Trigonal Sn2Hg3Se2Te3 from first principles

Sn2Hg3Se2Te3 was built from Sn2Ge3Se2Te3 (R3m; itself made from GeTe by substitution) by replacing Ge by Hg.

How was it computed?
Our DFT code relaxed the cell in r2SCAN, with our DFT code's soft PAW datasets, plane waves to 500 eV, Gaussian smearing of 0.1 eV. A copy was also relaxed with PBEsol (our DFT code), the machine-learned potential PET-OMat-S and r2SCAN+rVV10 (our DFT code).

Computing times, on virtual CPUs of a shared AMD EPYC server
Method | k-points | One run
r2SCAN (our DFT code) | 9×9×9 | 3.9 min on 2 CPUs
r2SCAN (VASP) | 9×9×9 | not given
PBEsol (our DFT code) | 9×9×9 | 3.2 min on 1 CPU
r2SCAN+rVV10 (our DFT code) | 9×9×9 | 91 s on 2 CPUs
HSE06 (our DFT code) | 9×9×9 | 2.6 min on 16 CPUs
PET-OMat-S | n/a | under 1 s on 1 CPU
One run is the wall time to compute the 10-atom cell from scratch, at fixed geometry with those k-points, plus any analysis of its bands, orbitals and charges, which differs between methods.

A machine-learned potential finds that this structure, once disturbed, distorts and gains at least 61 meV per atom. The density of states is a broadened average over interpolated bands, and can be 20% or more from the value at the Fermi level itself.

Where are the atoms?
data_Sn2Hg3Se2Te3
_symmetry_space_group_name_H-M 'R3m'
_symmetry_Int_Tables_number 160
_cell_length_a 4.294
_cell_length_b 4.294
_cell_length_c 52.244
_cell_angle_alpha 90
_cell_angle_beta 90
_cell_angle_gamma 120
loop_
_atom_site_label
_atom_site_fract_x
_atom_site_fract_y
_atom_site_fract_z
Hg1 0 0 0.0031
Hg2 0 0 0.7929
Hg3 0 0 0.4011
Se1 0 0 0.3017
Se2 0 0 0.0991
Sn1 0 0 0.6059
Sn2 0 0 0.1978
Te1 0 0 0.9009
Te2 0 0 0.497
Te3 0 0 0.7005

What does the calculation predict?
Method | Formation energy (eV/atom) | Volume per atom (Å³) | Density of states at E_F (states/eV per atom)
r2SCAN | −0.182 | 27.81 | 0.27
PBEsol | −0.191 | 26.71 | 0.32
PET-OMat-S | −0.146 | 28.73 | n/a
r2SCAN+rVV10 | −0.202 | 27.22 | 0.27

It has no band gap in r2SCAN. It has none in HSE06 either.

What is known of its stability?
At 0 K, PET-OMat-S finds it unstable, with imaginary vibration at the zone centre (down to 39i cm⁻¹).